Relaxed structures: TiMo3Se8

One point defect at a time was put into TiMo3Se8: Ti interstitial; H interstitial. The perfect cell has 36 atoms. Its lattice was held, and the atoms relaxed.

A neutral Ti interstitial in TiMo3Se8 (P-6m2), 36-atom cell, relaxed in r2SCAN+D3(BJ) (doubtful: the cells may differ in a second way, such as a distortion that only some of them made, so their differences needn't come from the stated change):
{"group": "P31m", "cell": {"a": 5.788, "c": 25.841}, "sites": [["Mo", "1a", 0, 0, 0.2466], ["Mo", "1a", 0, 0, 0.7449], ["Mo", "2b", "1/3", "2/3", 0.246], ["Mo", "2b", "1/3", "2/3", 0.7449], ["Mo", "3c", 0, 0.3333, 0.9956], ["Se", "1a", 0, 0, 0.0591], ["Se", "1a", 0, 0, 0.932], ["Se", "2b", "1/3", "2/3", 0.0592], ["Se", "2b", "1/3", "2/3", 0.932], ["Se", "3c", 0, 0.3312, 0.1826], ["Se", "3c", 0, 0.3333, 0.6814], ["Se", "3c", 0, 0.3333, 0.8085], ["Se", "3c", 0, 0.3384, 0.3106], ["Se", "3c", 0, 0.6641, 0.4347], ["Se", "3c", 0, 0.6671, 0.5619], ["Ti", "1a", 0, 0, 0.3757], ["Ti", "1a", 0, 0, 0.5009], ["Ti", "2b", "1/3", "2/3", 0.5005]]}

A neutral Ti interstitial in TiMo3Se8 (P-6m2), 36-atom cell, relaxed in rVV10 (doubtful: the cells may differ in a second way, such as a distortion that only some of them made, so their differences needn't come from the stated change):
{"group": "P31m", "cell": {"a": 5.882, "c": 25.999}, "sites": [["Mo", "1a", 0, 0, 0.2548], ["Mo", "1a", 0, 0, 0.7542], ["Mo", "2b", "1/3", "2/3", 0.2548], ["Mo", "2b", "1/3", "2/3", 0.7551], ["Mo", "3c", 0, 0.6667, 0.0047], ["Se", "1a", 0, 0, 0.0691], ["Se", "1a", 0, 0, 0.9405], ["Se", "2b", "1/3", "2/3", 0.0691], ["Se", "2b", "1/3", "2/3", 0.9404], ["Se", "3c", 0, 0.3323, 0.4365], ["Se", "3c", 0, 0.3374, 0.5651], ["Se", "3c", 0, 0.6605, 0.6895], ["Se", "3c", 0, 0.6667, 0.1904], ["Se", "3c", 0, 0.6667, 0.319], ["Se", "3c", 0, 0.669, 0.8192], ["Ti", "1a", 0, 0, 0.4987], ["Ti", "1a", 0, 0, 0.6237], ["Ti", "2b", "1/3", "2/3", 0.4983]]}

A neutral H interstitial in TiMo3Se8 (P-6m2), 36-atom cell, relaxed in r2SCAN+D3(BJ):
{"group": "P-62m", "cell": {"a": 5.788, "c": 25.841}, "sites": [["H", "1a", 0, 0, 0], ["Mo", "3g", 0, 0.6667, 0.5], ["Mo", "6i", 0, 0.3334, 0.2495], ["Se", "6i", 0, 0.3333, 0.4365], ["Se", "6i", 0, 0.3465, 0.0643], ["Se", "6i", 0, 0.6667, 0.313], ["Se", "6i", 0, 0.6669, 0.186], ["Ti", "3f", 0, 0.687, 0]]}

A neutral H interstitial in TiMo3Se8 (P-6m2), 36-atom cell, relaxed in rVV10:
{"group": "P-62m", "cell": {"a": 5.882, "c": 25.999}, "sites": [["H", "1b", 0, 0, 0.5], ["Mo", "3f", 0, "1/3", 0], ["Mo", "6i", 0, 0.6666, 0.2502], ["Se", "6i", 0, 0.3331, 0.3145], ["Se", "6i", 0, 0.3333, 0.1859], ["Se", "6i", 0, 0.6532, 0.435], ["Se", "6i", 0, 0.6667, 0.0643], ["Ti", "3g", 0, 0.312, 0.5]]}
